Relaxed structures: BiNbO4

Hydrostatic pressure was applied to BiNbO4. The atoms and the lattice relaxed at each pressure.

BiNbO4 (I-4m2), unstable to distortion according to a learned potential, relaxed in r2SCAN (VASP):
{"group": "I-4m2", "cell": {"a": 4.012, "c": 11.903}, "sites": [["Bi", "2d", 0, 0.5, 0.75], ["Nb", "2a", 0, 0, 0], ["O", "4e", 0, 0, 0.169], ["O", "4f", 0, 0.5, 0.5252]]}

BiNbO4 (I-4m2), at 5 GPa, relaxed in PBE (Quantum ESPRESSO):
{"group": "I-4m2", "cell": {"a": 3.965, "c": 11.877}, "sites": [["Bi", "2d", 0, 0.5, 0.75], ["Nb", "2a", 0, 0, 0], ["O", "4e", 0, 0, 0.1679], ["O", "4f", 0, 0.5, 0.5233]]}

BiNbO4 (I-4m2), at 5 GPa, relaxed in r2SCAN (VASP):
{"group": "I-4m2", "cell": {"a": 3.987, "c": 11.696}, "sites": [["Bi", "2d", 0, 0.5, 0.75], ["Nb", "2a", 0, 0, 0], ["O", "4e", 0, 0, 0.1705], ["O", "4f", 0, 0.5, 0.5259]]}

BiNbO4 (I-4m2), at 10 GPa, relaxed in PBE (Quantum ESPRESSO):
{"group": "I-4m2", "cell": {"a": 3.942, "c": 11.672}, "sites": [["Bi", "2d", 0, 0.5, 0.75], ["Nb", "2a", 0, 0, 0], ["O", "4e", 0, 0, 0.1693], ["O", "4f", 0, 0.5, 0.5239]]}

BiNbO4 (I-4m2), at 10 GPa, relaxed in r2SCAN (VASP):
{"group": "I-4m2", "cell": {"a": 3.965, "c": 11.518}, "sites": [["Bi", "2d", 0, 0.5, 0.75], ["Nb", "2a", 0, 0, 0], ["O", "4e", 0, 0, 0.1719], ["O", "4f", 0, 0.5, 0.5262]]}

BiNbO4 (I-4m2), at 15 GPa, relaxed in PBE (Quantum ESPRESSO):
{"group": "I-4m2", "cell": {"a": 3.922, "c": 11.491}, "sites": [["Bi", "2d", 0, 0.5, 0.75], ["Nb", "2a", 0, 0, 0], ["O", "4e", 0, 0, 0.1707], ["O", "4f", 0, 0.5, 0.5242]]}

BiNbO4 (I-4m2), at 15 GPa, relaxed in r2SCAN (VASP):
{"group": "I-4m2", "cell": {"a": 3.945, "c": 11.356}, "sites": [["Bi", "2d", 0, 0.5, 0.75], ["Nb", "2a", 0, 0, 0], ["O", "4e", 0, 0, 0.1733], ["O", "4f", 0, 0.5, 0.5263]]}

BiNbO4 (I-4m2), at 20 GPa, relaxed in PBE (Quantum ESPRESSO):
{"group": "I-4m2", "cell": {"a": 3.904, "c": 11.324}, "sites": [["Bi", "2d", 0, 0.5, 0.75], ["Nb", "2a", 0, 0, 0], ["O", "4e", 0, 0, 0.1721], ["O", "4f", 0, 0.5, 0.5243]]}

BiNbO4 (I-4m2), at 20 GPa, relaxed in r2SCAN (VASP):
{"group": "I-4m2", "cell": {"a": 3.929, "c": 11.199}, "sites": [["Bi", "2d", 0, 0.5, 0.75], ["Nb", "2a", 0, 0, 0], ["O", "4e", 0, 0, 0.1747], ["O", "4f", 0, 0.5, 0.5262]]}
